Relaxed structures: K3HfTa2O9

One point defect at a time was put into K3HfTa2O9: K vacancy (site 1 of 2); C interstitial. The perfect cell has 45 atoms. Its lattice was held, and the atoms relaxed.

K3HfTa2O9 (P-3m1), relaxed in r2SCAN:
{"group": "P-3m1", "cell": {"a": 5.719, "c": 7.009}, "sites": [["Hf", "1b", 0, 0, 0.5], ["K", "1a", 0, 0, 0], ["K", "2d", "1/3", "2/3", 0.6673], ["O", "3e", 0, 0.5, 0], ["O", "6i", 0.1707, 0.3414, 0.3269], ["Ta", "2d", "1/3", "2/3", 0.1678]]}

K3HfTa2O9 (P-3m1), relaxed in PBEsol:
{"group": "P-3m1", "cell": {"a": 5.71, "c": 6.997}, "sites": [["Hf", "1b", 0, 0, 0.5], ["K", "1a", 0, 0, 0], ["K", "2d", "1/3", "2/3", 0.6672], ["O", "3e", 0, 0.5, 0], ["O", "6i", 0.1705, 0.341, 0.327], ["Ta", "2d", "1/3", "2/3", 0.1674]]}

A neutral K vacancy (site 1 of 2) in K3HfTa2O9 (P-3m1), 45-atom cell, relaxed in r2SCAN:
{"group": "R-3", "cell": {"a": 9.906, "c": 21.026}, "sites": [["Hf", "3b", 0, 0, 0.5], ["Hf", "6c", 0, 0, 0.1653], ["K", "6c", 0, 0, 0.3332], ["K", "18f", 0.0002, 0.6663, 0.7772], ["O", "9e", 0, 0.5, 0], ["O", "18f", 0.0003, 0.8267, 0.8894], ["O", "18f", 0.0008, 0.8302, 0.2246], ["O", "18f", 0.0011, 0.1714, 0.4422], ["O", "18f", 0.0035, 0.5019, 0.3333], ["Ta", "18f", 0.0009, 0.6699, 0.9446]]}

A neutral K vacancy (site 1 of 2) in K3HfTa2O9 (P-3m1), 45-atom cell, relaxed in PBEsol:
{"group": "R-3", "cell": {"a": 9.889, "c": 20.991}, "sites": [["Hf", "3b", 0, 0, 0.5], ["Hf", "6c", 0, 0, 0.1654], ["K", "6c", 0, 0, 0.3332], ["K", "18f", 0.0003, 0.6663, 0.7772], ["O", "9e", 0, 0.5, 0], ["O", "18f", 0.0004, 0.8268, 0.8893], ["O", "18f", 0.001, 0.8305, 0.2246], ["O", "18f", 0.0013, 0.1712, 0.4422], ["O", "18f", 0.0035, 0.502, 0.3333], ["Ta", "18f", 0.0008, 0.6696, 0.9447]]}

A neutral C interstitial in K3HfTa2O9 (P-3m1), 45-atom cell, relaxed in r2SCAN:
46
Lattice="5.7191 0 7.0085 -2.8596 4.9529 7.0085 -2.8596 -4.9529 7.0085" pbc="T T T"
Hf 0.051 -0.129 3.45
O -0.403 1.697 4.628
O -1.445 -0.907 4.678
O 1.457 -0.779 4.783
C -1.052 2.656 5.228
O -1.316 2.521 6.572
O -2.826 0.035 7.001
K 0.022 0.037 6.997
O 2.912 0.013 7.039
O -1.39 -2.421 7.062
O 1.451 -2.428 7.087
Ta -2.951 1.546 8.236
Ta -0.04 -3.118 8.283
Ta 3.035 1.624 8.255
O -1.371 0.937 9.203
O -2.731 3.27 9.217
K -2.832 -1.64 9.34
O 4.326 0.79 9.316
O 1.519 0.885 9.309
O -1.372 -4.026 9.404
O 0.011 -1.601 9.38
K 2.865 -1.641 9.363
K 0.016 3.328 9.446
Hf 0.062 0.136 10.468
O -4.405 -1.235 11.642
K 0.063 -3.307 11.712
O 1.457 -0.872 11.744
O -1.464 -0.752 11.667
K 2.569 1.49 11.663
K -2.84 1.726 11.727
O 1.376 4.098 11.731
O 2.94 -3.34 11.779
O -0.043 1.717 11.769
Ta 2.878 -1.679 12.799
Ta -0.022 3.341 12.92
Ta -2.36 -1.336 13.157
O -1.271 -2.509 14.018
K -5.689 -0.007 14.011
O 1.505 -2.483 14.053
O -2.855 0.135 14.12
K 0.166 0.097 14.079
O 1.472 2.471 14.052
O 0.018 -1.671 16.279
O -1.452 0.882 16.342
O 1.525 0.809 16.401
Hf -0.145 -0.012 17.5

A neutral C interstitial in K3HfTa2O9 (P-3m1), 45-atom cell, relaxed in PBEsol:
46
Lattice="5.7096 0 6.9971 -2.8548 4.9446 6.9971 -2.8548 -4.9446 6.9971" pbc="T T T"
Hf 0.055 -0.128 3.445
O -0.403 1.682 4.614
O -1.44 -0.907 4.665
O 1.454 -0.779 4.777
C -1.064 2.638 5.211
O -1.317 2.511 6.561
O -1.388 -2.413 7.05
O -2.818 0.034 6.983
K 0.025 0.033 6.988
O 2.904 0.016 7.028
O 1.449 -2.424 7.08
Ta -2.941 1.546 8.22
Ta 3.029 1.625 8.242
Ta -0.036 -3.114 8.271
O -1.361 0.936 9.184
O -2.719 3.267 9.197
K -2.826 -1.638 9.318
K 2.859 -1.635 9.349
O 4.323 0.786 9.299
O 1.515 0.887 9.297
O -1.368 -4.019 9.392
O 0.01 -1.596 9.371
K 0.02 3.324 9.443
Hf 0.059 0.136 10.455
O -4.404 -1.236 11.616
O -1.476 -0.748 11.64
K 2.554 1.485 11.645
K 0.071 -3.302 11.695
O 1.45 -0.868 11.723
K -2.832 1.731 11.712
O 1.375 4.091 11.711
O 2.939 -3.338 11.761
O -0.046 1.712 11.754
Ta 2.875 -1.673 12.781
Ta -0.018 3.336 12.902
Ta -2.37 -1.338 13.132
O -1.265 -2.498 13.995
O 1.504 -2.479 14.029
K -5.684 -0.002 13.99
O 1.471 2.469 14.027
O -2.856 0.134 14.099
K 0.168 0.096 14.058
O 0.022 -1.664 16.253
O -1.448 0.88 16.316
O 1.525 0.807 16.375
Hf -0.138 -0.009 17.473
